Relaxed structures: CoRhNi2Cu2

In CoRhNi2Cu2, every Ni atom was replaced by Ir or Pt. Each began in the structure of CoRhNi2Cu2, and the atoms and the lattice relaxed within its symmetry.

CoRhNi2Cu2 (Pmm2), spin-polarized, relaxed in PBEsol (VASP):
{"group": "Pmm2", "cell": {"a": 2.543, "b": 3.51, "c": 7.622}, "sites": [["Co", "1a", 0, 0, 0.6684], ["Cu", "1a", 0, 0, 0.9894], ["Cu", "1d", 0.5, 0.5, 0.5056], ["Ni", "1a", 0, 0, 0.3432], ["Ni", "1d", 0.5, 0.5, 0.8241], ["Rh", "1d", 0.5, 0.5, 0.1693]]}

CoRhPt2Cu2 (Pmm2), held on the lattice of CoRhNi2Cu2, spin-polarized, relaxed in PBEsol (VASP):
{"group": "Pmm2", "cell": {"a": 2.543, "b": 3.51, "c": 7.622}, "sites": [["Co", "1a", 0, 0, 0.6651], ["Cu", "1a", 0, 0, 0.9965], ["Cu", "1d", 0.5, 0.5, 0.5071], ["Pt", "1a", 0, 0, 0.3444], ["Pt", "1d", 0.5, 0.5, 0.8248], ["Rh", "1d", 0.5, 0.5, 0.162]]}
